Relaxed structures: LiLuNiPb

Biaxial strain was applied to LiLuNiPb in the (001) plane. Positive strain is tensile. The atoms and the rest of the lattice relaxed, so that the only stress is the imposed one.

LiLuNiPb (F-43m), relaxed in HSE06 (our DFT code):
{"group": "F-43m", "cell": {"a": 6.526}, "sites": [["Li", "4a", 0, 0, 0], ["Lu", "4d", 0.25, 0.25, 0.75], ["Ni", "4b", 0, 0, 0.5], ["Pb", "4c", 0.25, 0.25, 0.25]]}

LiLuNiPb (F-43m), relaxed in MS-B86bl (VASP):
{"group": "F-43m", "cell": {"a": 6.523}, "sites": [["Li", "4a", 0, 0, 0], ["Lu", "4c", 0.25, 0.25, 0.25], ["Ni", "4b", 0, 0, 0.5], ["Pb", "4d", 0.25, 0.25, 0.75]]}

LiLuNiPb (F-43m), relaxed in MS2 (GPAW):
{"group": "F-43m", "cell": {"a": 6.452}, "sites": [["Li", "4a", 0, 0, 0], ["Lu", "4d", 0.25, 0.25, 0.75], ["Ni", "4b", 0, 0, 0.5], ["Pb", "4c", 0.25, 0.25, 0.25]]}

LiLuNiPb (F-43m), +0.5% biaxial strain in the (001) plane, relaxed in HSE06 (our DFT code):
{"group": "I-4m2", "cell": {"a": 4.638, "c": 6.501}, "sites": [["Li", "2a", 0, 0, 0], ["Lu", "2d", 0, 0.5, 0.75], ["Ni", "2b", 0, 0, 0.5], ["Pb", "2c", 0, 0.5, 0.25]]}

LiLuNiPb (F-43m), +0.5% biaxial strain in the (001) plane, relaxed in PBEsol (our DFT code):
{"group": "I-4m2", "cell": {"a": 4.596, "c": 6.442}, "sites": [["Li", "2a", 0, 0, 0], ["Lu", "2d", 0, 0.5, 0.75], ["Ni", "2b", 0, 0, 0.5], ["Pb", "2c", 0, 0.5, 0.25]]}

LiLuNiPb (F-43m), +0.5% biaxial strain in the (001) plane, relaxed in r2SCAN (our DFT code):
{"group": "I-4m2", "cell": {"a": 4.627, "c": 6.486}, "sites": [["Li", "2a", 0, 0, 0], ["Lu", "2d", 0, 0.5, 0.75], ["Ni", "2b", 0, 0, 0.5], ["Pb", "2c", 0, 0.5, 0.25]]}

LiLuNiPb (F-43m), +0.5% biaxial strain in the (001) plane, relaxed in MS-B86bl (VASP):
{"group": "I-4m2", "cell": {"a": 4.636, "c": 6.5}, "sites": [["Li", "2a", 0, 0, 0], ["Lu", "2d", 0, 0.5, 0.75], ["Ni", "2b", 0, 0, 0.5], ["Pb", "2c", 0, 0.5, 0.25]]}

LiLuNiPb (F-43m), +0.5% biaxial strain in the (001) plane, relaxed in MS2 (GPAW):
{"group": "I-4m2", "cell": {"a": 4.585, "c": 6.427}, "sites": [["Li", "2a", 0, 0, 0], ["Lu", "2c", 0, 0.5, 0.25], ["Ni", "2b", 0, 0, 0.5], ["Pb", "2d", 0, 0.5, 0.75]]}

LiLuNiPb (F-43m), +1% biaxial strain in the (001) plane, relaxed in HSE06 (our DFT code):
{"group": "I-4m2", "cell": {"a": 4.661, "c": 6.477}, "sites": [["Li", "2a", 0, 0, 0], ["Lu", "2d", 0, 0.5, 0.75], ["Ni", "2b", 0, 0, 0.5], ["Pb", "2c", 0, 0.5, 0.25]]}

LiLuNiPb (F-43m), +1% biaxial strain in the (001) plane, relaxed in PBEsol (our DFT code):
{"group": "I-4m2", "cell": {"a": 4.619, "c": 6.418}, "sites": [["Li", "2a", 0, 0, 0], ["Lu", "2d", 0, 0.5, 0.75], ["Ni", "2b", 0, 0, 0.5], ["Pb", "2c", 0, 0.5, 0.25]]}

LiLuNiPb (F-43m), +1% biaxial strain in the (001) plane, relaxed in r2SCAN (our DFT code):
{"group": "I-4m2", "cell": {"a": 4.65, "c": 6.462}, "sites": [["Li", "2a", 0, 0, 0], ["Lu", "2c", 0, 0.5, 0.25], ["Ni", "2b", 0, 0, 0.5], ["Pb", "2d", 0, 0.5, 0.75]]}

LiLuNiPb (F-43m), +1% biaxial strain in the (001) plane, relaxed in MS-B86bl (VASP):
{"group": "I-4m2", "cell": {"a": 4.659, "c": 6.477}, "sites": [["Li", "2a", 0, 0, 0], ["Lu", "2d", 0, 0.5, 0.75], ["Ni", "2b", 0, 0, 0.5], ["Pb", "2c", 0, 0.5, 0.25]]}

LiLuNiPb (F-43m), +1% biaxial strain in the (001) plane, relaxed in MS2 (GPAW):
{"group": "I-4m2", "cell": {"a": 4.608, "c": 6.404}, "sites": [["Li", "2a", 0, 0, 0], ["Lu", "2d", 0, 0.5, 0.75], ["Ni", "2b", 0, 0, 0.5], ["Pb", "2c", 0, 0.5, 0.25]]}

LiLuNiPb (F-43m), +1.5% biaxial strain in the (001) plane, relaxed in HSE06 (our DFT code):
{"group": "I-4m2", "cell": {"a": 4.684, "c": 6.454}, "sites": [["Li", "2a", 0, 0, 0], ["Lu", "2d", 0, 0.5, 0.75], ["Ni", "2b", 0, 0, 0.5], ["Pb", "2c", 0, 0.5, 0.25]]}

LiLuNiPb (F-43m), +1.5% biaxial strain in the (001) plane, relaxed in PBEsol (our DFT code):
{"group": "I-4m2", "cell": {"a": 4.642, "c": 6.395}, "sites": [["Li", "2a", 0, 0, 0], ["Lu", "2d", 0, 0.5, 0.75], ["Ni", "2b", 0, 0, 0.5], ["Pb", "2c", 0, 0.5, 0.25]]}

LiLuNiPb (F-43m), +1.5% biaxial strain in the (001) plane, relaxed in r2SCAN (our DFT code):
{"group": "I-4m2", "cell": {"a": 4.673, "c": 6.439}, "sites": [["Li", "2a", 0, 0, 0], ["Lu", "2d", 0, 0.5, 0.75], ["Ni", "2b", 0, 0, 0.5], ["Pb", "2c", 0, 0.5, 0.25]]}

LiLuNiPb (F-43m), +1.5% biaxial strain in the (001) plane, relaxed in MS-B86bl (VASP):
{"group": "I-4m2", "cell": {"a": 4.682, "c": 6.45}, "sites": [["Li", "2a", 0, 0, 0], ["Lu", "2c", 0, 0.5, 0.25], ["Ni", "2b", 0, 0, 0.5], ["Pb", "2d", 0, 0.5, 0.75]]}

LiLuNiPb (F-43m), +1.5% biaxial strain in the (001) plane, relaxed in MS2 (GPAW):
{"group": "I-4m2", "cell": {"a": 4.631, "c": 6.381}, "sites": [["Li", "2a", 0, 0, 0], ["Lu", "2d", 0, 0.5, 0.75], ["Ni", "2b", 0, 0, 0.5], ["Pb", "2c", 0, 0.5, 0.25]]}

LiLuNiPb (F-43m), +1.5% biaxial strain in the (001) plane, other dimensions held, relaxed in HSE06 (our DFT code):
{"group": "I-4m2", "cell": {"a": 4.684, "c": 6.526}, "sites": [["Li", "2a", 0, 0, 0], ["Lu", "2d", 0, 0.5, 0.75], ["Ni", "2b", 0, 0, 0.5], ["Pb", "2c", 0, 0.5, 0.25]]}

LiLuNiPb (F-43m), +1.5% biaxial strain in the (001) plane, other dimensions held, relaxed in PBEsol (our DFT code):
{"group": "I-4m2", "cell": {"a": 4.642, "c": 6.467}, "sites": [["Li", "2a", 0, 0, 0], ["Lu", "2d", 0, 0.5, 0.75], ["Ni", "2b", 0, 0, 0.5], ["Pb", "2c", 0, 0.5, 0.25]]}

LiLuNiPb (F-43m), +1.5% biaxial strain in the (001) plane, other dimensions held, relaxed in r2SCAN (our DFT code):
{"group": "I-4m2", "cell": {"a": 4.673, "c": 6.511}, "sites": [["Li", "2a", 0, 0, 0], ["Lu", "2d", 0, 0.5, 0.75], ["Ni", "2b", 0, 0, 0.5], ["Pb", "2c", 0, 0.5, 0.25]]}

LiLuNiPb (F-43m), +1.5% biaxial strain in the (001) plane, other dimensions held, relaxed in MS-B86bl (VASP):
{"group": "I-4m2", "cell": {"a": 4.682, "c": 6.523}, "sites": [["Li", "2a", 0, 0, 0], ["Lu", "2c", 0, 0.5, 0.25], ["Ni", "2b", 0, 0, 0.5], ["Pb", "2d", 0, 0.5, 0.75]]}

LiLuNiPb (F-43m), +1.5% biaxial strain in the (001) plane, other dimensions held, relaxed in MS2 (GPAW):
{"group": "I-4m2", "cell": {"a": 4.631, "c": 6.453}, "sites": [["Li", "2a", 0, 0, 0], ["Lu", "2d", 0, 0.5, 0.75], ["Ni", "2b", 0, 0, 0.5], ["Pb", "2c", 0, 0.5, 0.25]]}
